Crystal record: AgCuZnTiSe4 (I-4)

This crystal was derived from AgCuZnSnSe4 (I-4) by replacing Sn by Ti.

We optimised the atoms and lattice with plane-wave r2SCAN in our DFT code, keeping the symmetry. We then ran G0W0@HSE06 (VASP) on the result. For comparison we relaxed it with PBEsol (our DFT code).

Computing times, on virtual CPUs of a shared AMD EPYC server
Method | k-points | One run
r2SCAN (our DFT code) | 9×9×9 | 2.7 min on 2 CPUs
PBEsol (our DFT code) | 9×9×9 | 4 min on 1 CPU
LAK (VASP) | 9×9×9 | not given
TASK (VASP) | 9×9×9 | not given
HSE06 (our DFT code) | 9×9×9 | 3.2 min on 16 CPUs
HSE12 (our DFT code) | 9×9×9 | 1.9 min on 16 CPUs
G0W0@HSE06 (VASP) | 3×3×3 | not given
evGW@r2SCAN (VASP) | 3×3×3 | not given
One run is the wall time to compute the 8-atom cell from scratch, at fixed geometry with those k-points, plus any analysis of its bands, orbitals and charges, which differs between methods.

The G0W0@HSE06 k-mesh misses a band edge, which was reached by a step of 0.36 eV along the r2SCAN bands.

The crystal is tetragonal (I-4). Its primitive cell in fractional coordinates:
a, b, c = 6.962, 6.962, 6.962 Å; α, β, γ = 131.11°, 131.11°, 71.64°
Cu 0.25 0.75 0.5
Zn 0.5 0.5 0
Se 0.1289 0.6015 0.9981
Se 0.3985 0.3966 0.5275
Se 0.6034 0.1308 0.0019
Se 0.8692 0.8711 0.4725
Ag 0 0 0
Ti 0.75 0.25 0.5

Ti has 4 Se at 2.42 Å; Zn has 4 Se at 2.45 Å; Cu has 4 Se at 2.43 Å.

Band gap (eV): r2SCAN gives 0.81, G0W0@HSE06 gives 1.67, PBEsol gives 0.61
Formation energy (eV/atom): r2SCAN gives −0.697, PBEsol gives −0.529
Volume per atom (Å³): r2SCAN gives 23.43, PBEsol gives 22.75
Harmonic-mean electron mass (m_e): r2SCAN gives 0.805
Harmonic-mean hole mass (m_e): r2SCAN gives 0.95

In r2SCAN the gap is indirect; the valence edge is mainly Se p and Cu d; the conduction edge is mainly Ti d. evGW@r2SCAN tends to overestimate gaps. The self-consistent evGW@r2SCAN in the program VASP gives a band gap of 1.86 eV.

At 0 K, r2SCAN finds no imaginary vibration at the zone centre.